Relaxed structures: Ag2CdGeSe3Te

A uniaxial stress strained Ag2CdGeSe3Te along [100]. Positive strain is tensile. Indices refer to the conventional cell of the ordered crystal (Cm). On the tetragonal axes of the simpler crystal in which Se and Te aren't told apart, [100] is of the type <110>. The atoms and the rest of the lattice relaxed, so that the only stress is the imposed one.

Ag2CdGeSe3Te (Cm), relaxed in HSE06 (VASP):
{"group": "Cm", "cell": {"a": 8.583, "b": 8.419, "c": 7.495, "beta": 124.22}, "sites": [["Ag", "4b", 0.0013, 0.2346, 0.0002], ["Cd", "2a", 0.4936, 0, 0.4814], ["Ge", "2a", 0.4805, 0.5, 0.4816], ["Se", "2a", 0.372, 0.5, 0.7118], ["Se", "4b", 0.3724, 0.2734, 0.2492], ["Te", "2a", 0.3446, 0, 0.7372]]}

Ag2CdGeSe3Te (Cm), relaxed in PBEsol (Quantum ESPRESSO):
{"group": "Cm", "cell": {"a": 8.536, "b": 8.377, "c": 7.331, "beta": 124.65}, "sites": [["Ag", "4b", 0.4917, 0.2695, 0.9984], ["Cd", "2a", 0.0142, 0.5, 0.5204], ["Ge", "2a", 0.0225, 0, 0.5184], ["Se", "2a", 0.1336, 0, 0.2834], ["Se", "4b", 0.1281, 0.2296, 0.7594], ["Te", "2a", 0.1521, 0.5, 0.2513]]}

Ag2CdGeSe3Te (Cm), relaxed in SOGGA (VASP):
{"group": "Cm", "cell": {"a": 8.51, "b": 8.348, "c": 7.285, "beta": 124.67}, "sites": [["Ag", "4b", 0.4901, 0.2688, 0.9994], ["Cd", "2a", 0.0164, 0.5, 0.5202], ["Ge", "2a", 0.0231, 0, 0.518], ["Se", "2a", 0.135, 0, 0.2832], ["Se", "4b", 0.1271, 0.2295, 0.76], ["Te", "2a", 0.1528, 0.5, 0.2491]]}

Ag2CdGeSe3Te (Cm), -1% uniaxial strain along [100], relaxed in HSE06 (VASP):
{"group": "Cm", "cell": {"a": 8.495, "b": 8.42, "c": 7.507, "beta": 123.77}, "sites": [["Ag", "4b", 0.4997, 0.2657, 0.0015], ["Cd", "2a", 0.0071, 0.5, 0.5198], ["Ge", "2a", 0.0191, 0, 0.5182], ["Se", "2a", 0.1282, 0, 0.2876], ["Se", "4b", 0.1269, 0.2263, 0.7493], ["Te", "2a", 0.1542, 0.5, 0.2618]]}

Ag2CdGeSe3Te (Cm), -1% uniaxial strain along [100], relaxed in PBEsol (Quantum ESPRESSO):
{"group": "Cm", "cell": {"a": 8.451, "b": 8.378, "c": 7.345, "beta": 124.19}, "sites": [["Ag", "4b", 0.4926, 0.2697, 0.0003], ["Cd", "2a", 0.015, 0.5, 0.5215], ["Ge", "2a", 0.0223, 0, 0.5184], ["Se", "2a", 0.1337, 0, 0.2827], ["Se", "4b", 0.1272, 0.2294, 0.7578], ["Te", "2a", 0.1512, 0.5, 0.2504]]}

Ag2CdGeSe3Te (Cm), -1% uniaxial strain along [100], relaxed in r2SCAN (VASP):
{"group": "Cm", "cell": {"a": 8.493, "b": 8.429, "c": 7.453, "beta": 123.87}, "sites": [["Ag", "4b", 0.4946, 0.2684, 0.0016], ["Cd", "2a", 0.0132, 0.5, 0.5208], ["Ge", "2a", 0.0211, 0, 0.5181], ["Se", "2a", 0.1327, 0, 0.2874], ["Se", "4b", 0.1257, 0.2269, 0.7522], ["Te", "2a", 0.1541, 0.5, 0.2552]]}

Ag2CdGeSe3Te (Cm), -1% uniaxial strain along [100], relaxed in SOGGA (VASP):
{"group": "Cm", "cell": {"a": 8.425, "b": 8.35, "c": 7.298, "beta": 124.22}, "sites": [["Ag", "4b", 0.4908, 0.2691, 0.0012], ["Cd", "2a", 0.0177, 0.5, 0.5215], ["Ge", "2a", 0.023, 0, 0.5178], ["Se", "2a", 0.1355, 0, 0.2827], ["Se", "4b", 0.1261, 0.2293, 0.7583], ["Te", "2a", 0.152, 0.5, 0.248]]}

Ag2CdGeSe3Te (Cm), -0.5% uniaxial strain along [100], relaxed in HSE06 (VASP):
{"group": "Cm", "cell": {"a": 8.538, "b": 8.419, "c": 7.501, "beta": 123.99}, "sites": [["Ag", "4b", 0.4992, 0.2655, 0.0006], ["Cd", "2a", 0.0067, 0.5, 0.5192], ["Ge", "2a", 0.0193, 0, 0.5183], ["Se", "2a", 0.1281, 0, 0.2879], ["Se", "4b", 0.1272, 0.2264, 0.7501], ["Te", "2a", 0.1548, 0.5, 0.2623]]}

Ag2CdGeSe3Te (Cm), -0.5% uniaxial strain along [100], relaxed in PBEsol (Quantum ESPRESSO):
{"group": "Cm", "cell": {"a": 8.493, "b": 8.377, "c": 7.338, "beta": 124.42}, "sites": [["Ag", "4b", 0.4922, 0.2696, 0.9993], ["Cd", "2a", 0.0145, 0.5, 0.5209], ["Ge", "2a", 0.0224, 0, 0.5184], ["Se", "2a", 0.1336, 0, 0.283], ["Se", "4b", 0.1276, 0.2295, 0.7586], ["Te", "2a", 0.1516, 0.5, 0.2508]]}

Ag2CdGeSe3Te (Cm), -0.5% uniaxial strain along [100], relaxed in r2SCAN (VASP):
{"group": "Cm", "cell": {"a": 8.536, "b": 8.427, "c": 7.447, "beta": 124.09}, "sites": [["Ag", "4b", 0.4942, 0.2683, 0.0007], ["Cd", "2a", 0.0127, 0.5, 0.52], ["Ge", "2a", 0.0213, 0, 0.5183], ["Se", "2a", 0.1326, 0, 0.2877], ["Se", "4b", 0.1261, 0.2271, 0.753], ["Te", "2a", 0.1547, 0.5, 0.2557]]}

Ag2CdGeSe3Te (Cm), -0.5% uniaxial strain along [100], relaxed in SOGGA (VASP):
{"group": "Cm", "cell": {"a": 8.468, "b": 8.349, "c": 7.292, "beta": 124.44}, "sites": [["Ag", "4b", 0.4906, 0.2689, 0.0003], ["Cd", "2a", 0.0168, 0.5, 0.5207], ["Ge", "2a", 0.023, 0, 0.518], ["Se", "2a", 0.1351, 0, 0.2829], ["Se", "4b", 0.1267, 0.2294, 0.7591], ["Te", "2a", 0.1524, 0.5, 0.2487]]}

Ag2CdGeSe3Te (Cm), +0.5% uniaxial strain along [100], relaxed in HSE06 (VASP):
{"group": "Cm", "cell": {"a": 8.624, "b": 8.419, "c": 7.49, "beta": 124.43}, "sites": [["Ag", "4b", 0.0017, 0.2348, 0.0011], ["Cd", "2a", 0.494, 0, 0.4819], ["Ge", "2a", 0.4804, 0.5, 0.4816], ["Se", "2a", 0.3722, 0.5, 0.7116], ["Se", "4b", 0.3721, 0.2733, 0.2485], ["Te", "2a", 0.3441, 0, 0.7367]]}

Ag2CdGeSe3Te (Cm), +0.5% uniaxial strain along [100], relaxed in PBEsol (Quantum ESPRESSO):
{"group": "Cm", "cell": {"a": 8.579, "b": 8.377, "c": 7.324, "beta": 124.88}, "sites": [["Ag", "4b", 0.4912, 0.2694, 0.9975], ["Cd", "2a", 0.0138, 0.5, 0.5199], ["Ge", "2a", 0.0225, 0, 0.5184], ["Se", "2a", 0.1335, 0, 0.2836], ["Se", "4b", 0.1285, 0.2296, 0.7602], ["Te", "2a", 0.1525, 0.5, 0.2517]]}

Ag2CdGeSe3Te (Cm), +0.5% uniaxial strain along [100], relaxed in r2SCAN (VASP):
{"group": "Cm", "cell": {"a": 8.622, "b": 8.426, "c": 7.434, "beta": 124.53}, "sites": [["Ag", "4b", 0.0068, 0.232, 0.0012], ["Cd", "2a", 0.4882, 0, 0.4813], ["Ge", "2a", 0.4782, 0.5, 0.4815], ["Se", "2a", 0.3677, 0.5, 0.7117], ["Se", "4b", 0.3731, 0.2727, 0.2454], ["Te", "2a", 0.3442, 0, 0.7433]]}

Ag2CdGeSe3Te (Cm), +0.5% uniaxial strain along [100], relaxed in SOGGA (VASP):
{"group": "Cm", "cell": {"a": 8.553, "b": 8.348, "c": 7.277, "beta": 124.9}, "sites": [["Ag", "4b", 0.4897, 0.2687, 0.9984], ["Cd", "2a", 0.0159, 0.5, 0.5197], ["Ge", "2a", 0.0231, 0, 0.5179], ["Se", "2a", 0.1349, 0, 0.2835], ["Se", "4b", 0.1276, 0.2295, 0.7608], ["Te", "2a", 0.1532, 0.5, 0.2495]]}

Ag2CdGeSe3Te (Cm), +1% uniaxial strain along [100], relaxed in HSE06 (VASP):
{"group": "Cm", "cell": {"a": 8.667, "b": 8.419, "c": 7.485, "beta": 124.65}, "sites": [["Ag", "4b", 0.0022, 0.2349, 0.002], ["Cd", "2a", 0.4943, 0, 0.4823], ["Ge", "2a", 0.4803, 0.5, 0.4816], ["Se", "2a", 0.3723, 0.5, 0.7114], ["Se", "4b", 0.3717, 0.2733, 0.2477], ["Te", "2a", 0.3436, 0, 0.7363]]}

Ag2CdGeSe3Te (Cm), +1% uniaxial strain along [100], relaxed in PBEsol (Quantum ESPRESSO):
{"group": "Cm", "cell": {"a": 8.621, "b": 8.377, "c": 7.316, "beta": 125.1}, "sites": [["Ag", "4b", 0.0092, 0.2307, 0.0034], ["Cd", "2a", 0.4865, 0, 0.4804], ["Ge", "2a", 0.4774, 0.5, 0.4817], ["Se", "2a", 0.3665, 0.5, 0.7161], ["Se", "4b", 0.3711, 0.2703, 0.239], ["Te", "2a", 0.3472, 0, 0.7479]]}

Ag2CdGeSe3Te (Cm), +1% uniaxial strain along [100], relaxed in r2SCAN (VASP):
{"group": "Cm", "cell": {"a": 8.665, "b": 8.423, "c": 7.428, "beta": 124.75}, "sites": [["Ag", "4b", 0.0074, 0.232, 0.0021], ["Cd", "2a", 0.4884, 0, 0.4818], ["Ge", "2a", 0.4781, 0.5, 0.4815], ["Se", "2a", 0.3677, 0.5, 0.7114], ["Se", "4b", 0.3728, 0.2726, 0.2446], ["Te", "2a", 0.3436, 0, 0.7429]]}

Ag2CdGeSe3Te (Cm), +1% uniaxial strain along [100], relaxed in SOGGA (VASP):
{"group": "Cm", "cell": {"a": 8.596, "b": 8.348, "c": 7.27, "beta": 125.13}, "sites": [["Ag", "4b", 0.0108, 0.2314, 0.0025], ["Cd", "2a", 0.4844, 0, 0.4808], ["Ge", "2a", 0.4768, 0.5, 0.4822], ["Se", "2a", 0.3651, 0.5, 0.7162], ["Se", "4b", 0.372, 0.2704, 0.2384], ["Te", "2a", 0.3464, 0, 0.75]]}

Ag2CdGeSe3Te (Cm), +1% uniaxial strain along [100], other dimensions held, relaxed in HSE06 (VASP):
{"group": "Cm", "cell": {"a": 8.667, "b": 8.419, "c": 7.519, "beta": 124.48}, "sites": [["Ag", "4b", 0.0017, 0.2351, 0.0017], ["Cd", "2a", 0.4947, 0, 0.4824], ["Ge", "2a", 0.4804, 0.5, 0.4815], ["Se", "2a", 0.3725, 0.5, 0.7111], ["Se", "4b", 0.3719, 0.2733, 0.2484], ["Te", "2a", 0.3434, 0, 0.7355]]}

Ag2CdGeSe3Te (Cm), +1% uniaxial strain along [100], other dimensions held, relaxed in PBEsol (Quantum ESPRESSO):
{"group": "Cm", "cell": {"a": 8.621, "b": 8.376, "c": 7.356, "beta": 124.91}, "sites": [["Ag", "4b", 0.0081, 0.2314, 0.0032], ["Cd", "2a", 0.488, 0, 0.4808], ["Ge", "2a", 0.4778, 0.5, 0.4816], ["Se", "2a", 0.3678, 0.5, 0.7166], ["Se", "4b", 0.3706, 0.2703, 0.2395], ["Te", "2a", 0.3472, 0, 0.7464]]}

Ag2CdGeSe3Te (Cm), +1% uniaxial strain along [100], other dimensions held, relaxed in r2SCAN (VASP):
{"group": "Cm", "cell": {"a": 8.665, "b": 8.426, "c": 7.465, "beta": 124.57}, "sites": [["Ag", "4b", 0.0062, 0.2326, 0.0019], ["Cd", "2a", 0.4898, 0, 0.4819], ["Ge", "2a", 0.4786, 0.5, 0.4815], ["Se", "2a", 0.3688, 0.5, 0.7116], ["Se", "4b", 0.3724, 0.2727, 0.2452], ["Te", "2a", 0.3438, 0, 0.7416]]}

Ag2CdGeSe3Te (Cm), +1% uniaxial strain along [100], other dimensions held, relaxed in SOGGA (VASP):
{"group": "Cm", "cell": {"a": 8.596, "b": 8.348, "c": 7.309, "beta": 124.93}, "sites": [["Ag", "4b", 0.0086, 0.2325, 0.0026], ["Cd", "2a", 0.4873, 0, 0.4809], ["Ge", "2a", 0.4778, 0.5, 0.4821], ["Se", "2a", 0.3674, 0.5, 0.7173], ["Se", "4b", 0.3708, 0.2705, 0.2389], ["Te", "2a", 0.3469, 0, 0.7476]]}
